Relaxed structures: NaPt3Al

In NaPt3Al, every Pt atom was replaced by Zn, Ga or Ag. Each began in the structure of NaPt3Al, and the atoms and the lattice relaxed within its symmetry.

NaPt3Al (P6/mmm), unstable to distortion according to a learned potential, relaxed in PW91 (VASP):
{"group": "P6/mmm", "cell": {"a": 5.529, "c": 6.671}, "sites": [["Al", "2d", "1/3", "2/3", 0.5], ["Na", "1a", 0, 0, 0], ["Na", "1b", 0, 0, 0.5], ["Pt", "6i", 0, 0.5, 0.2116]]}

NaZn3Al (P6/mmm), relaxed in PBE (GPAW):
{"group": "P6/mmm", "cell": {"a": 5.572, "c": 6.803}, "sites": [["Al", "2d", "1/3", "2/3", 0.5], ["Na", "1a", 0, 0, 0], ["Na", "1b", 0, 0, 0.5], ["Zn", "6i", 0, 0.5, 0.1876]]}

NaGa3Al (P6/mmm), relaxed in PBE (GPAW):
{"group": "P6/mmm", "cell": {"a": 5.685, "c": 7.25}, "sites": [["Al", "2d", "1/3", "2/3", 0.5], ["Ga", "6i", 0, 0.5, 0.1907], ["Na", "1a", 0, 0, 0], ["Na", "1b", 0, 0, 0.5]]}

NaAg3Al (P6/mmm), relaxed in PBE (GPAW):
{"group": "P6/mmm", "cell": {"a": 5.705, "c": 7.065}, "sites": [["Ag", "6i", 0, 0.5, 0.2004], ["Al", "2d", "1/3", "2/3", 0.5], ["Na", "1a", 0, 0, 0], ["Na", "1b", 0, 0, 0.5]]}

NaAg3Al (P6/mmm), relaxed in PW91 (VASP):
{"group": "P6/mmm", "cell": {"a": 5.712, "c": 7.06}, "sites": [["Ag", "6i", 0, 0.5, 0.2006], ["Al", "2d", "1/3", "2/3", 0.5], ["Na", "1a", 0, 0, 0], ["Na", "1b", 0, 0, 0.5]]}

NaZn3Al (P6/mmm), held on the lattice of NaPt3Al, relaxed in r2SCAN (VASP):
{"group": "P6/mmm", "cell": {"a": 5.463, "c": 6.62}, "sites": [["Al", "2d", "1/3", "2/3", 0.5], ["Na", "1a", 0, 0, 0], ["Na", "1b", 0, 0, 0.5], ["Zn", "6i", 0, 0.5, 0.188]]}

NaZn3Al (P6/mmm), held on the lattice of NaPt3Al, relaxed in PBE (GPAW):
{"group": "P6/mmm", "cell": {"a": 5.517, "c": 6.668}, "sites": [["Al", "2d", "1/3", "2/3", 0.5], ["Na", "1a", 0, 0, 0], ["Na", "1b", 0, 0, 0.5], ["Zn", "6i", 0, 0.5, 0.1879]]}
